Relaxed structures: LuPb2AsO6

Hydrostatic pressure was applied to LuPb2AsO6. The atoms and the lattice relaxed at each pressure.

LuPb2AsO6 (P4/mmm), at 5 GPa, relaxed in r2SCAN (VASP):
{"group": "P4/mmm", "cell": {"a": 4.113, "c": 7.736}, "sites": [["As", "1a", 0, 0, 0], ["Lu", "1b", 0, 0, 0.5], ["O", "2e", 0, 0.5, 0.5], ["O", "2f", 0, 0.5, 0], ["O", "2g", 0, 0, 0.2195], ["Pb", "2h", 0.5, 0.5, 0.2561]]}

LuPb2AsO6 (P4/mmm), at 5 GPa, relaxed in PBEsol (VASP):
{"group": "P4/mmm", "cell": {"a": 4.088, "c": 7.744}, "sites": [["As", "1a", 0, 0, 0], ["Lu", "1b", 0, 0, 0.5], ["O", "2e", 0, 0.5, 0.5], ["O", "2f", 0, 0.5, 0], ["O", "2g", 0, 0, 0.2232], ["Pb", "2h", 0.5, 0.5, 0.2549]]}

LuPb2AsO6 (P4/mmm), at 10 GPa, relaxed in r2SCAN (VASP):
{"group": "P4/mmm", "cell": {"a": 4.075, "c": 7.671}, "sites": [["As", "1a", 0, 0, 0], ["Lu", "1b", 0, 0, 0.5], ["O", "2e", 0, 0.5, 0.5], ["O", "2f", 0, 0.5, 0], ["O", "2g", 0, 0, 0.2204], ["Pb", "2h", 0.5, 0.5, 0.2569]]}

LuPb2AsO6 (P4/mmm), at 10 GPa, relaxed in PBEsol (VASP):
{"group": "P4/mmm", "cell": {"a": 4.048, "c": 7.68}, "sites": [["As", "1a", 0, 0, 0], ["Lu", "1b", 0, 0, 0.5], ["O", "2e", 0, 0.5, 0.5], ["O", "2f", 0, 0.5, 0], ["O", "2g", 0, 0, 0.224], ["Pb", "2h", 0.5, 0.5, 0.2555]]}

LuPb2AsO6 (P4/mmm), at 15 GPa, relaxed in r2SCAN (VASP):
{"group": "P4/mmm", "cell": {"a": 4.037, "c": 7.616}, "sites": [["As", "1a", 0, 0, 0], ["Lu", "1b", 0, 0, 0.5], ["O", "2e", 0, 0.5, 0.5], ["O", "2f", 0, 0.5, 0], ["O", "2g", 0, 0, 0.2212], ["Pb", "2h", 0.5, 0.5, 0.2572]]}

LuPb2AsO6 (P4/mmm), at 15 GPa, relaxed in PBEsol (VASP):
{"group": "P4/mmm", "cell": {"a": 4.012, "c": 7.623}, "sites": [["As", "1a", 0, 0, 0], ["Lu", "1b", 0, 0, 0.5], ["O", "2e", 0, 0.5, 0.5], ["O", "2f", 0, 0.5, 0], ["O", "2g", 0, 0, 0.2246], ["Pb", "2h", 0.5, 0.5, 0.256]]}

LuPb2AsO6 (P4/mmm), at 20 GPa, relaxed in r2SCAN (VASP) (doubtful):
{"group": "P4/mmm", "cell": {"a": 4.004, "c": 7.566}, "sites": [["As", "1a", 0, 0, 0], ["Lu", "1b", 0, 0, 0.5], ["O", "2e", 0, 0.5, 0.5], ["O", "2f", 0, 0.5, 0], ["O", "2g", 0, 0, 0.2219], ["Pb", "2h", 0.5, 0.5, 0.2575]]}

LuPb2AsO6 (P4/mmm), at 20 GPa, relaxed in PBEsol (VASP):
{"group": "P4/mmm", "cell": {"a": 3.98, "c": 7.573}, "sites": [["As", "1a", 0, 0, 0], ["Lu", "1b", 0, 0, 0.5], ["O", "2e", 0, 0.5, 0.5], ["O", "2f", 0, 0.5, 0], ["O", "2g", 0, 0, 0.2252], ["Pb", "2h", 0.5, 0.5, 0.2563]]}
